Relaxed structures: CuZnGaSe3

In CuZnGaSe3, every Ga atom was replaced by Al, Sc or In. Each began in the structure of CuZnGaSe3, and the atoms and the lattice relaxed within its symmetry.

CuZnGaSe3 (Cm), relaxed in LDA (GPAW):
{"group": "Cm", "cell": {"a": 12.949, "b": 3.921, "c": 5.529, "beta": 115.23}, "sites": [["Cu", "2a", 0.4997, 0.5, 0.0018], ["Ga", "2a", 0.3357, 0, 0.3178], ["Se", "2a", 0.0014, 0.5, 0.2357], ["Se", "2a", 0.1625, 0, 0.9111], ["Se", "2a", 0.3363, 0.5, 0.5861], ["Zn", "2a", 0.1635, 0.5, 0.6588]]}

CuZnGaSe3 (Cm), relaxed in HISS (our DFT code):
{"group": "Cm", "cell": {"a": 13.159, "b": 3.958, "c": 5.65, "beta": 115.4}, "sites": [["Cu", "2a", 0.0007, 0, 0.0019], ["Ga", "2a", 0.1642, 0.5, 0.6456], ["Se", "2a", 0.0011, 0.5, 0.2456], ["Se", "2a", 0.1659, 0, 0.905], ["Se", "2a", 0.3329, 0.5, 0.5831], ["Zn", "2a", 0.3363, 0, 0.3321]]}

CuZnAlSe3 (Cm), relaxed in LDA (GPAW):
{"group": "Cm", "cell": {"a": 12.919, "b": 3.911, "c": 5.522, "beta": 115.29}, "sites": [["Al", "2a", 0.1641, 0.5, 0.6819], ["Cu", "2a", 0.0007, 0, 0.9984], ["Se", "2a", 0.1642, 0, 0.42], ["Se", "2a", 0.3357, 0.5, 0.0853], ["Se", "2a", 0.4997, 0, 0.7625], ["Zn", "2a", 0.3365, 0, 0.3405]]}

CuZnAlSe3 (Cm), relaxed in HISS (our DFT code):
{"group": "Cm", "cell": {"a": 13.14, "b": 3.956, "c": 5.643, "beta": 115.38}, "sites": [["Al", "2a", 0.1642, 0.5, 0.6463], ["Cu", "2a", 0.0005, 0, 0.0021], ["Se", "2a", 0.0019, 0.5, 0.2484], ["Se", "2a", 0.1663, 0, 0.9017], ["Se", "2a", 0.3316, 0.5, 0.5822], ["Zn", "2a", 0.3365, 0, 0.3327]]}

CuZnScSe3 (Cm), relaxed in PBEsol (our DFT code):
{"group": "Cm", "cell": {"a": 13.277, "b": 4.059, "c": 5.682, "beta": 114.74}, "sites": [["Cu", "2a", 0.4987, 0.5, 0.9919], ["Sc", "2a", 0.1646, 0.5, 0.6803], ["Se", "2a", 0.1631, 0, 0.3987], ["Se", "2a", 0.342, 0.5, 0.1044], ["Se", "2a", 0.4933, 0, 0.7682], ["Zn", "2a", 0.3394, 0, 0.3451]]}

CuZnScSe3 (Cm), relaxed in LDA (GPAW):
{"group": "Cm", "cell": {"a": 13.128, "b": 4.008, "c": 5.623, "beta": 114.73}, "sites": [["Cu", "2a", 0.4986, 0.5, 0.9925], ["Sc", "2a", 0.1648, 0.5, 0.6806], ["Se", "2a", 0.1634, 0, 0.3982], ["Se", "2a", 0.3421, 0.5, 0.1054], ["Se", "2a", 0.4929, 0, 0.7671], ["Zn", "2a", 0.3392, 0, 0.3449]]}

CuZnScSe3 (Cm), relaxed in HSE06 (our DFT code):
{"group": "Cm", "cell": {"a": 13.48, "b": 4.128, "c": 5.765, "beta": 114.99}, "sites": [["Cu", "2a", 0.4971, 0.5, 0.9906], ["Sc", "2a", 0.1646, 0.5, 0.6784], ["Se", "2a", 0.1654, 0, 0.4066], ["Se", "2a", 0.3388, 0.5, 0.1031], ["Se", "2a", 0.4952, 0, 0.7644], ["Zn", "2a", 0.34, 0, 0.3456]]}

CuZnScSe3 (Cm), relaxed in HISS (our DFT code):
{"group": "Cm", "cell": {"a": 13.444, "b": 4.115, "c": 5.749, "beta": 115.02}, "sites": [["Cu", "2a", 0.4964, 0.5, 0.9903], ["Sc", "2a", 0.1648, 0.5, 0.6783], ["Se", "2a", 0.1662, 0, 0.4067], ["Se", "2a", 0.3386, 0.5, 0.1049], ["Se", "2a", 0.4949, 0, 0.7628], ["Zn", "2a", 0.3402, 0, 0.3457]]}

CuZnInSe3 (Cm), relaxed in LDA (GPAW):
{"group": "Cm", "cell": {"a": 13.265, "b": 4.013, "c": 5.643, "beta": 115.08}, "sites": [["Cu", "2a", 0.003, 0, 0.007], ["In", "2a", 0.3352, 0, 0.3179], ["Se", "2a", 0.0085, 0.5, 0.2302], ["Se", "2a", 0.1551, 0, 0.8903], ["Se", "2a", 0.3364, 0.5, 0.6119], ["Zn", "2a", 0.1608, 0.5, 0.6542]]}

CuZnInSe3 (Cm), relaxed in HSE06 (our DFT code):
{"group": "Cm", "cell": {"a": 13.577, "b": 4.11, "c": 5.779, "beta": 115.16}, "sites": [["Cu", "2a", 0.0031, 0, 0.0083], ["In", "2a", 0.3354, 0, 0.318], ["Se", "2a", 0.0064, 0.5, 0.2349], ["Se", "2a", 0.1586, 0, 0.895], ["Se", "2a", 0.3349, 0.5, 0.6009], ["Zn", "2a", 0.1606, 0.5, 0.6543]]}

CuZnInSe3 (Cm), relaxed in HISS (our DFT code):
{"group": "Cm", "cell": {"a": 13.505, "b": 4.085, "c": 5.75, "beta": 115.19}, "sites": [["Cu", "2a", 0.0032, 0, 0.0076], ["In", "2a", 0.3353, 0, 0.3185], ["Se", "2a", 0.0062, 0.5, 0.237], ["Se", "2a", 0.1596, 0, 0.8952], ["Se", "2a", 0.334, 0.5, 0.5984], ["Zn", "2a", 0.1606, 0.5, 0.6546]]}

CuZnScSe3 (Cm), held on the lattice of CuZnGaSe3, relaxed in r2SCAN (our DFT code):
{"group": "Cm", "cell": {"a": 13.153, "b": 3.973, "c": 5.628, "beta": 115.32}, "sites": [["Cu", "2a", 0.4983, 0.5, 0.9946], ["Sc", "2a", 0.1636, 0.5, 0.6795], ["Se", "2a", 0.1649, 0, 0.3981], ["Se", "2a", 0.342, 0.5, 0.1046], ["Se", "2a", 0.4929, 0, 0.7674], ["Zn", "2a", 0.3392, 0, 0.3443]]}

CuZnScSe3 (Cm), held on the lattice of CuZnGaSe3, relaxed in PBEsol (our DFT code):
{"group": "Cm", "cell": {"a": 13.075, "b": 3.959, "c": 5.586, "beta": 115.25}, "sites": [["Cu", "2a", 0.4994, 0.5, 0.9945], ["Sc", "2a", 0.1633, 0.5, 0.6808], ["Se", "2a", 0.1644, 0, 0.3978], ["Se", "2a", 0.3432, 0.5, 0.1042], ["Se", "2a", 0.4921, 0, 0.7687], ["Zn", "2a", 0.3386, 0, 0.3425]]}

CuZnScSe3 (Cm), held on the lattice of CuZnGaSe3, relaxed in LDA (GPAW):
{"group": "Cm", "cell": {"a": 12.949, "b": 3.921, "c": 5.529, "beta": 115.23}, "sites": [["Cu", "2a", 0.4992, 0.5, 0.9951], ["Sc", "2a", 0.1635, 0.5, 0.6807], ["Se", "2a", 0.1648, 0, 0.3979], ["Se", "2a", 0.3431, 0.5, 0.105], ["Se", "2a", 0.4919, 0, 0.7677], ["Zn", "2a", 0.3385, 0, 0.3423]]}

CuZnScSe3 (Cm), held on the lattice of CuZnGaSe3, relaxed in HSE06 (our DFT code):
{"group": "Cm", "cell": {"a": 13.232, "b": 3.987, "c": 5.676, "beta": 115.38}, "sites": [["Cu", "2a", 0.4975, 0.5, 0.0001], ["Sc", "2a", 0.1638, 0.5, 0.6487], ["Se", "2a", 0.1654, 0, 0.9298], ["Se", "2a", 0.3404, 0.5, 0.5779], ["Se", "2a", 0.4943, 0, 0.2229], ["Zn", "2a", 0.3396, 0, 0.334]]}

CuZnScSe3 (Cm), held on the lattice of CuZnGaSe3, relaxed in HISS (our DFT code):
{"group": "Cm", "cell": {"a": 13.159, "b": 3.959, "c": 5.65, "beta": 115.4}, "sites": [["Cu", "2a", 0.4969, 0.5, 0.9988], ["Sc", "2a", 0.164, 0.5, 0.6493], ["Se", "2a", 0.166, 0, 0.9317], ["Se", "2a", 0.3403, 0.5, 0.5761], ["Se", "2a", 0.494, 0, 0.2234], ["Zn", "2a", 0.3398, 0, 0.3342]]}
